Relaxed structures: CuCrO2

In CuCrO2, every Cu atom was replaced by Li, Na or Au. Each began in the structure of CuCrO2, and the atoms and the lattice relaxed within its symmetry.

NaCrO2 (C2/m), held on the lattice of CuCrO2, spin-polarized, relaxed in PBEsol (Quantum ESPRESSO):
{"group": "C2/m", "cell": {"a": 4.922, "b": 2.957, "c": 5.96, "beta": 105.04}, "sites": [["Cr", "2d", 0, 0.5, 0.5], ["Na", "2a", 0, 0, 0], ["O", "4i", 0.1096, 0, 0.3347]]}
